Computed properties of CuSnZn2O4 (C2/m)

This crystal was modelled from MgSnZn2O4 (C2/m; itself made from MgZnO2 by substitution) by replacing Mg by Cu.

Method
Structure relaxed by PBE in the program VASP. Relaxed separately: the machine-learned potential SevenNet-l3i5.

Computing times, on virtual CPUs of a shared server
Method | k-points | One run
PBE (VASP) | 13×13×6 | 2.7 min on 8 CPUs
SevenNet-l3i5 | n/a | under 1 s on 1 CPU
One run is the wall time to compute the 8-atom cell from scratch, at fixed geometry with those k-points, plus any analysis of its bands, orbitals and charges, which differs between methods.

An atom moved by 1.3 Å as the cell relaxed, so its bonds may not be those that it was built with. The cell's proportions changed by 56% as it relaxed. The density of states is a broadened average over interpolated bands, and can be 20% or more from the value at the Fermi level itself.

Structure
The crystal is monoclinic, C2/m (No. 12), with a = 11.758 Å, b = 3.299 Å, c = 6.311 Å, β = 119.5°. Its sites are O 4i (0.3013, 0, 0.219), 4i (0.0342, 0, 0.324); Cu 2a (0, 0, 0); Zn 4i (0.6957, 0, 0.125); Sn 2d (0, 1/2, 1/2).

Properties
Formation energy (eV/atom): PBE gives −1.056, SevenNet-l3i5 gives −1.077
Volume per atom (Å³): PBE gives 13.32, SevenNet-l3i5 gives 13.39
Bulk modulus (GPa): SevenNet-l3i5 gives 67
Density of states at E_F (states/eV per atom): PBE gives 0.21

It has no band gap in PBE.

Stability
At 0 K, SevenNet-l3i5 finds no imaginary vibration in a supercell of 64 atoms.